Relaxed structures: MoN

Films of MoN with (10-10) faces were cut to different thicknesses. Each has the bulk's composition, and bare surfaces. The in-plane lattice was held at the bulk's, and all atoms relaxed.

The (10-10) surface of MoN (P63/mmc), 5.0 Å film, relaxed in PBE:
16
Lattice="2.8585 0 0 0 11.4046 0 0 0 17.1259" pbc="T T F"
N 0 1.42 6.626
N 0 4.282 6.626
Mo 1.429 2.851 7.167
Mo 1.429 0.097 7.447
Mo 1.429 5.606 7.447
Mo 1.429 8.553 7.626
N 0 7.043 7.827
N 0 10.064 7.827
N 1.429 1.34 9.299
N 1.429 4.362 9.299
Mo 0 2.851 9.5
Mo 0 5.799 9.678
Mo 0 11.308 9.678
Mo 0 8.553 9.959
N 1.429 7.123 10.499
N 1.429 9.984 10.499
